Relaxed structures: Nb2C

Films of Nb2C with (100) faces were cut to different thicknesses. Each has the bulk's composition, and bare surfaces. The in-plane lattice was held at the bulk's, and all atoms relaxed.

The (100) surface of Nb2C (Pnma), 5.4 Å film, relaxed in r2SCAN (VASP):
6
Lattice="3.0906 0 0 0 4.9774 0 0 0 17.4307" pbc="T T F"
Nb 0.773 1.341 6.697
C 2.318 0.075 7.302
Nb 0.773 3.749 8.119
Nb 2.318 1.228 9.312
C 0.773 4.902 10.129
Nb 2.318 3.636 10.733

The (100) surface of Nb2C (Pnma), 10.9 Å film, relaxed in r2SCAN (VASP):
12
Lattice="3.0906 0 0 0 4.9774 0 0 0 22.8612" pbc="T T F"
Nb 0.773 1.338 6.658
C 2.318 0.06 7.245
Nb 0.773 3.793 8.124
Nb 2.318 1.22 9.226
C 0.773 4.893 10.047
Nb 2.318 3.629 10.905
Nb 0.773 1.14 11.956
C 2.318 2.404 12.815
Nb 0.773 3.709 13.635
Nb 2.318 1.304 14.737
C 0.773 2.549 15.616
Nb 2.318 3.827 16.203

The (100) surface of Nb2C (Pnma), 16.3 Å film, relaxed in r2SCAN (VASP):
18
Lattice="3.0906 0 0 0 4.9774 0 0 0 28.2916" pbc="T T F"
Nb 0.773 1.374 6.64
C 2.318 0.095 7.215
Nb 0.773 3.835 8.109
Nb 2.318 1.272 9.2
C 0.773 4.933 10.018
Nb 2.318 3.667 10.881
Nb 0.773 1.176 11.913
C 2.318 2.442 12.783
Nb 0.773 3.711 13.64
Nb 2.318 1.267 14.652
C 0.773 2.535 15.509
Nb 2.318 3.802 16.378
Nb 0.773 1.311 17.41
C 2.318 0.045 18.274
Nb 0.773 3.705 19.092
Nb 2.318 1.142 20.183
C 0.773 4.882 21.076
Nb 2.318 3.603 21.652

The (100) surface of Nb2C (Pnma), 21.7 Å film, relaxed in r2SCAN (VASP):
24
Lattice="3.0906 0 0 0 4.9774 0 0 0 33.7221" pbc="T T F"
Nb 0.773 1.349 6.607
C 2.318 0.071 7.183
Nb 0.773 3.811 8.079
Nb 2.318 1.25 9.166
C 0.773 4.911 9.987
Nb 2.318 3.645 10.851
Nb 0.773 1.156 11.885
C 2.318 2.424 12.751
Nb 0.773 3.693 13.611
Nb 2.318 1.247 14.624
C 0.773 2.52 15.48
Nb 2.318 3.788 16.351
Nb 0.773 1.3 17.371
C 2.318 0.031 18.243
Nb 0.773 3.736 19.098
Nb 2.318 1.204 20.111
C 0.773 4.913 20.971
Nb 2.318 3.645 21.837
Nb 0.773 1.156 22.871
C 2.318 2.422 23.735
Nb 0.773 3.738 24.556
Nb 2.318 1.322 25.643
C 0.773 2.56 26.539
Nb 2.318 3.837 27.115
